Trigonal TiVMoC2 from first principles

The starting structure is that of Ta2VC2 (R-3m), with Ta replaced by equal parts of Ti and Mo in one ordered arrangement.

How was it computed?
VASP relaxed the cell in PBE, with PBE PAW potentials (C, Ti_sv, V_sv, Mo_sv), a 520 eV cutoff, Gaussian smearing of 0.1 eV. A copy was also relaxed with the machine-learned potential PET-OMAD-S.

Computing times, on virtual CPUs of a shared server
Method | k-points | One run
PBE (VASP) | 14×14×14 | not given
r2SCAN (GPAW) | 14×14×14 | 24 min on 6 CPUs
PET-OMAD-S | n/a | under 1 s on 1 CPU
One run is the wall time to compute the 5-atom cell from scratch, at fixed geometry with those k-points, plus any analysis of its bands, orbitals and charges, which differs between methods.

The formation energy's elemental references include diamond-cubic C. The plasma energy is the unscreened one, from the bands' slopes on the Fermi surface, which was sampled on a fine grid of its own, and not on the k-mesh. It is not the plasmon's energy, which is shifted by transitions between bands. Among metals that have been measured, Drude fits to optical data mostly come within 10% of such values for simple and noble metals. They are up to about 40% lower for transition metals and their compounds, and lower still for strongly correlated ones. The mean over directions is a root mean square. The product ρλ of resistivity and mean free path follows from the Fermi surface alone, which was sampled on a fine grid of its own, and not on the k-mesh. It assumes one mean free path λ for all electrons, and gives neither ρ nor λ by itself. The smaller it is, the less resistivity a thin film's or wire's surfaces add. As a guide to real films it is rough: among metals that have been measured, fits to resistivity against thickness match it for some, and are larger for most, at times tenfold. The mean over directions is a harmonic one.

Where are the atoms?
data_TiVMoC2
_symmetry_space_group_name_H-M 'R3m'
_symmetry_Int_Tables_number 160
_cell_length_a 3.026
_cell_length_b 3.026
_cell_length_c 21.227
_cell_angle_alpha 90
_cell_angle_beta 90
_cell_angle_gamma 120
loop_
_atom_site_label
_atom_site_fract_x
_atom_site_fract_y
_atom_site_fract_z
C1 0 0 0.6095
C2 0 0 0.3897
Ti1 0 0 0.7774
V1 0 0 0.9996
Mo1 0 0 0.2237

What is known of its stability?
At 0 K, PET-OMAD-S finds no imaginary vibration in a supercell of 80 atoms.

What does the calculation predict?
Property | Method and value
Formation energy (eV/atom) | PBE gives −0.522, PET-OMAD-S gives −0.549
Volume per atom (Å³) | PBE gives 11.22, PET-OMAD-S gives 10.89
Drude plasma energy (mean over directions), in eV | PBE gives 4.06
Resistivity times mean free path, ρλ (mean over directions), in 10⁻¹⁶ Ω m² | PBE gives 14.0

It has no band gap in PBE, and the states at the Fermi level are mainly V d, Mo d and Ti d.